Crystal record: Nb4Mo2Si3Ge (Immm)

This crystal was derived from Nb2MoSi2 (P4/mbm) by replacing 25% of the Si by Ge in an ordered pattern, then rearranging the Ge and Si atoms into a pattern of space group Immm.

Structure relaxed by r2SCAN in our DFT code. Also run on that structure: the hybrid HSE06 (our DFT code). Relaxed separately: PBEsol (our DFT code) and the machine-learned potential PET-OMat-S.

Computing times, on virtual CPUs of a shared AMD EPYC server
Method | k-points | One run
r2SCAN (our DFT code) | 5×5×5 | 86 s on 1 CPU
r2SCAN (VASP) | 5×5×5 | not given
PBEsol (our DFT code) | 5×5×5 | 71 s on 1 CPU
r2SCAN+D3(BJ) (our DFT code) | 5×5×5 | 58 s on 1 CPU
HSE06 (our DFT code) | 5×5×5 | 65 s on 12 CPUs
HISS (our DFT code) | 5×5×5 | 1.7 min on 12 CPUs
PET-OMat-S | n/a | under 1 s on 1 CPU
One run is the wall time to compute the 20-atom cell from scratch, at fixed geometry with those k-points, plus any analysis of its bands, orbitals and charges, which differs between methods.

HSE06 tends to make a metal's bands too wide and its moments too large, so a GGA is often nearer to measurement. The density of states is a broadened average over interpolated bands, and can be 20% or more from the value at the Fermi level itself. The k-mesh alone can make changes of about 3% in the density of states, so its trend here is hardly resolved.

Orthorhombic, Immm (No. 71), with a = 7.099 Å, b = 9.355 Å, c = 9.364 Å
Ge 4g (0, 0.135, 0)
Si 4h (1/2, 0.129, 0), 4j (0, 1/2, 0.128), 4i (0, 0, 0.368)
Nb 8n (0.255, 1/3, 0), 8m (0.255, 0, 0.172)
Mo 8l (0, 0.252, 0.252)

Property | r2SCAN | HSE06 | PBEsol | PET-OMat-S
Formation energy (eV/atom) | −0.531 | n/a | −0.553 | −0.482
Volume per atom (Å³) | 15.55 | n/a | 15.30 | 15.80
Bulk modulus (GPa) | n/a | n/a | n/a | 194
Density of states within 0.4 eV of E_F (states/eV per atom) | 0.58 | 0.48 | 0.63 | n/a

It has no band gap in r2SCAN, and the states at the Fermi level are mainly Nb d and Mo d. It has none in HSE06 or HISS either.

At 0 K, PET-OMat-S finds no imaginary vibration at the zone centre.